Relaxed structures: InAl2Sb3

Films of InAl2Sb3 with (11-20) faces were cut to different thicknesses. Each has the bulk's composition, and bare surfaces. Indices refer to the conventional cell of the ordered crystal (P3m1). On the cubic axes of the simpler crystal in which Al and In aren't told apart, (11-20) is of the type {110}. The in-plane lattice was held at the bulk's, and all atoms relaxed.

InAl2Sb3 (P3m1), relaxed in r2SCAN (VASP):
{"group": "P3m1", "cell": {"a": 4.457, "c": 10.93}, "sites": [["Al", "1a", 0, 0, 0.9947], ["Al", "1c", "2/3", "1/3", 0.6712], ["In", "1b", "1/3", "2/3", 0.3349], ["Sb", "1a", 0, 0, 0.2385], ["Sb", "1b", "1/3", "2/3", 0.5939], ["Sb", "1c", "2/3", "1/3", 0.9167]]}

The (11-20) surface of InAl2Sb3 (P3m1), 4.4 Å film, relaxed in r2SCAN (VASP):
12
Lattice="10.93 0 0 0 7.7206 0 0 0 15.2218" pbc="T T F"
Sb 8.461 3.683 6.068
Sb 4.602 1.037 6.274
Sb 1.029 6.256 6.296
In 7.191 1.499 7.324
Al 10.802 4.063 7.273
Al 3.437 6.623 7.359
Al 10.802 0.203 7.949
Al 3.437 2.763 7.863
In 7.191 5.359 7.898
Sb 1.029 2.396 8.926
Sb 4.602 4.897 8.948
Sb 8.461 7.544 9.154

The (11-20) surface of InAl2Sb3 (P3m1), 4.4 Å film, relaxed in PBEsol (VASP):
12
Lattice="10.8841 0 0 0 7.696 0 0 0 15.2218" pbc="T T F"
Sb 8.427 3.667 6.073
Sb 4.587 1.036 6.256
Sb 1.031 6.221 6.271
In 7.155 1.497 7.333
Al 10.755 4.052 7.302
Al 3.418 6.616 7.377
Al 3.418 2.768 7.845
Al 10.755 0.204 7.92
In 7.155 5.345 7.889
Sb 1.031 2.373 8.951
Sb 4.587 4.884 8.966
Sb 8.427 7.515 9.149

The (11-20) surface of InAl2Sb3 (P3m1), 6.7 Å film, relaxed in r2SCAN (VASP):
18
Lattice="10.93 0 0 0 7.7206 0 0 0 17.4435" pbc="T T F"
Sb 8.31 3.945 6.101
Sb 4.389 1.283 6.296
Sb 0.913 6.435 6.306
In 7.155 1.492 6.847
Al 10.812 4.07 6.973
Al 3.456 6.625 7.031
Al 3.725 2.32 8.722
Sb 1.007 2.379 8.722
Sb 4.627 4.905 8.722
In 7.519 4.874 8.722
Al 0.229 7.479 8.722
Sb 8.462 7.55 8.722
Al 3.456 6.625 10.412
Al 10.812 4.07 10.47
In 7.155 1.492 10.597
Sb 4.389 1.283 11.147
Sb 0.913 6.435 11.138
Sb 8.31 3.945 11.342

The (11-20) surface of InAl2Sb3 (P3m1), 6.7 Å film, relaxed in PBEsol (VASP):
18
Lattice="10.8841 0 0 0 7.696 0 0 0 17.4435" pbc="T T F"
Sb 8.264 3.945 6.107
Sb 4.368 1.282 6.291
Sb 0.902 6.42 6.297
In 7.121 1.499 6.875
Al 10.754 4.067 7.012
Al 3.434 6.611 7.069
Al 3.725 2.286 8.722
Sb 1.012 2.354 8.722
Sb 4.62 4.869 8.722
In 7.501 4.85 8.722
Al 0.254 7.429 8.722
Sb 8.44 7.523 8.722
Al 10.754 4.067 10.432
Al 3.434 6.611 10.375
In 7.121 1.499 10.569
Sb 0.902 6.42 11.147
Sb 4.368 1.282 11.152
Sb 8.264 3.945 11.337

The (11-20) surface of InAl2Sb3 (P3m1), 8.9 Å film, relaxed in r2SCAN (VASP):
24
Lattice="10.93 0 0 0 7.7206 0 0 0 19.6653" pbc="T T F"
Sb 8.338 3.919 6.005
Sb 4.392 1.289 6.28
Sb 0.889 6.446 6.304
In 7.128 1.563 6.95
Al 10.775 4.111 7.061
Al 3.394 6.693 7.134
In 7.409 4.989 8.484
Al 3.693 2.416 8.618
Al 0.145 7.582 8.624
Sb 0.992 2.439 8.789
Sb 4.561 4.986 8.793
Sb 8.4 7.61 8.796
Sb 4.561 1.126 10.872
Sb 8.4 3.75 10.869
Sb 0.992 6.3 10.876
Al 0.145 3.721 11.041
Al 3.693 6.276 11.047
In 7.409 1.129 11.181
Al 3.394 2.833 12.531
Al 10.775 0.251 12.605
In 7.128 5.423 12.715
Sb 0.889 2.586 13.362
Sb 4.392 5.15 13.385
Sb 8.338 0.059 13.66

The (11-20) surface of InAl2Sb3 (P3m1), 8.9 Å film, relaxed in PBEsol (VASP):
24
Lattice="10.8841 0 0 0 7.696 0 0 0 19.6653" pbc="T T F"
Sb 8.298 3.909 6.013
Sb 4.376 1.284 6.275
Sb 0.88 6.426 6.292
In 7.09 1.572 6.993
Al 10.714 4.113 7.114
Al 3.366 6.688 7.188
In 7.383 4.975 8.48
Al 3.689 2.395 8.614
Al 0.154 7.546 8.616
Sb 0.995 2.42 8.809
Sb 4.551 4.958 8.811
Sb 8.368 7.586 8.816
Sb 8.368 3.738 10.85
Sb 4.551 1.11 10.855
Sb 0.995 6.268 10.857
Al 0.154 3.698 11.049
Al 3.689 6.243 11.051
In 7.383 1.127 11.185
Al 3.366 2.84 12.478
Al 10.714 0.265 12.551
In 7.09 5.42 12.672
Sb 0.88 2.578 13.373
Sb 4.376 5.132 13.391
Sb 8.298 0.061 13.652
